Relaxed structures: Ni3Si

In Ni3Si, every Si atom was replaced by Ga or Sb. Each began in the structure of Ni3Si, and the atoms and the lattice relaxed within its symmetry.

Ni3Ga (Pm-3m), held on the lattice of Ni3Si, spin-polarized, relaxed in PBE (VASP):
{"group": "Pm-3m", "cell": {"a": 3.505}, "sites": [["Ga", "1a", 0, 0, 0], ["Ni", "3c", 0, 0.5, 0.5]]}
